Relaxed structures: PdNi2S4

One point defect at a time was put into PdNi2S4: S vacancy; Ni vacancy; Ni-on-Pd antisite. The perfect cell has 28 atoms. Its lattice was held, and the atoms relaxed.

PdNi2S4 (I41/amd), relaxed in r2SCAN:
{"group": "I4_1/amd", "origin": 2, "cell": {"a": 6.811, "c": 9.632}, "sites": [["Ni", "8d", 0, 0, 0.5], ["Pd", "4a", 0, 0.25, 0.875], ["S", "16h", 0, 0.0284, 0.264]]}

A neutral S vacancy in PdNi2S4 (I41/amd), 28-atom cell, relaxed in r2SCAN:
27
Lattice="-4.8158 0 4.8158 -4.8158 0 -4.8158 0 -9.6315 0" pbc="T T T"
Pd -4.63 -9.491 -4.63
S -3.759 -5.877 -3.759
Ni -3.579 -3.597 -3.579
S -3.395 -1.345 -3.395
Pd -2.433 -7.229 -2.433
S -6.157 -6.139 -1.342
S -3.412 -3.416 -1.316
Ni -6.034 -8.429 -1.218
Ni -1.204 -3.705 -1.204
Ni -3.711 -1.218 -1.196
S -5.972 -1.061 -1.157
S -3.741 -8.616 -1.073
S -1.077 -5.978 -1.077
Pd -4.82 -4.79 -0.004
S -1.056 -3.722 1.023
S -3.766 -1.072 1.049
S -5.889 -8.616 1.074
Ni -6.012 -1.218 1.105
Ni -3.623 -8.424 1.193
Ni -1.212 -6.02 1.192
S -1.36 -8.3 1.328
S -3.489 -6.148 1.327
S -6.131 -3.416 1.404
Pd -2.422 -2.449 2.394
S -3.488 -8.3 3.456
Ni -3.624 -6.02 3.604
S -3.793 -3.722 3.759

A neutral S vacancy in PdNi2S4 (I41/amd), 28-atom cell, relaxed in PBEsol:
27
Lattice="-4.7687 0 4.7687 -4.7687 0 -4.7687 0 -9.5373 0" pbc="T T T"
Pd -4.569 -9.386 -4.569
S -3.728 -5.813 -3.728
Ni -3.551 -3.567 -3.551
S -3.36 -1.336 -3.36
Pd -2.416 -7.161 -2.416
S -6.103 -6.081 -1.334
S -3.387 -3.391 -1.308
Ni -5.967 -8.345 -1.199
Ni -1.205 -3.668 -1.205
Ni -3.668 -1.216 -1.184
S -3.701 -8.535 -1.056
S -1.07 -5.914 -1.07
S -5.903 -1.05 -1.135
Pd -4.778 -4.749 -0.009
S -1.047 -3.684 1.005
S -3.726 -1.06 1.043
S -5.824 -8.535 1.067
Ni -5.952 -1.216 1.101
Ni -3.582 -8.336 1.186
Ni -1.204 -5.954 1.178
S -1.344 -8.21 1.323
S -3.454 -6.087 1.315
S -6.077 -3.391 1.381
Pd -2.397 -2.427 2.372
S -3.445 -8.21 3.425
Ni -3.591 -5.954 3.565
S -3.763 -3.684 3.721

A neutral Ni vacancy in PdNi2S4 (I41/amd), 28-atom cell, relaxed in r2SCAN:
{"group": "P2/m", "cell": {"a": 6.811, "b": 6.811, "c": 9.632, "beta": 90.0}, "sites": [["Ni", "1a", 0, 0, 0], ["Ni", "1f", 0, 0.5, 0.5], ["Ni", "1h", 0.5, 0.5, 0.5], ["Ni", "4o", 0.2506, 0.2484, 0.7504], ["Pd", "2m", 0.2521, 0, 0.3731], ["Pd", "2n", 0.2494, 0.5, 0.1197], ["S", "2m", 0.0298, 0, 0.764], ["S", "2m", 0.4692, 0, 0.7614], ["S", "2n", 0.0273, 0.5, 0.7357], ["S", "2n", 0.4738, 0.5, 0.736], ["S", "4o", 0.247, 0.2233, 0.9834], ["S", "4o", 0.2496, 0.2786, 0.5129]]}

A neutral Ni vacancy in PdNi2S4 (I41/amd), 28-atom cell, relaxed in PBEsol:
{"group": "P2/m", "cell": {"a": 6.744, "b": 6.744, "c": 9.537, "beta": 90.0}, "sites": [["Ni", "1a", 0, 0, 0], ["Ni", "1f", 0, 0.5, 0.5], ["Ni", "1h", 0.5, 0.5, 0.5], ["Ni", "4o", 0.2547, 0.2477, 0.7519], ["Pd", "2m", 0.2484, 0, 0.3736], ["Pd", "2n", 0.2466, 0.5, 0.1209], ["S", "2m", 0.0334, 0, 0.7651], ["S", "2m", 0.4756, 0, 0.7658], ["S", "2n", 0.0314, 0.5, 0.7365], ["S", "2n", 0.4756, 0.5, 0.7362], ["S", "4o", 0.25, 0.2784, 0.5144], ["S", "4o", 0.2515, 0.22, 0.9858]]}

A neutral Ni-on-Pd antisite in PdNi2S4 (I41/amd), 28-atom cell, relaxed in r2SCAN:
{"group": "P-4m2", "cell": {"a": 6.811, "c": 9.632}, "sites": [["Ni", "1a", 0, 0, 0], ["Ni", "4j", 0, 0.248, 0.3716], ["Ni", "4k", 0.2478, 0.5, 0.1216], ["Pd", "1c", 0.5, 0.5, 0.5], ["Pd", "2g", 0, 0.5, 0.7494], ["S", "4j", 0, 0.2221, 0.6098], ["S", "4j", 0, 0.2663, 0.13], ["S", "4k", 0.2202, 0.5, 0.3572], ["S", "4k", 0.2791, 0.5, 0.8878]]}

A neutral Ni-on-Pd antisite in PdNi2S4 (I41/amd), 28-atom cell, relaxed in PBEsol:
{"group": "P-4m2", "cell": {"a": 6.744, "c": 9.537}, "sites": [["Ni", "1a", 0, 0, 0], ["Ni", "4j", 0, 0.2481, 0.3716], ["Ni", "4k", 0.2473, 0.5, 0.1218], ["Pd", "1c", 0.5, 0.5, 0.5], ["Pd", "2g", 0, 0.5, 0.7492], ["S", "4j", 0, 0.2216, 0.6094], ["S", "4j", 0, 0.267, 0.1306], ["S", "4k", 0.2198, 0.5, 0.3572], ["S", "4k", 0.2796, 0.5, 0.888]]}
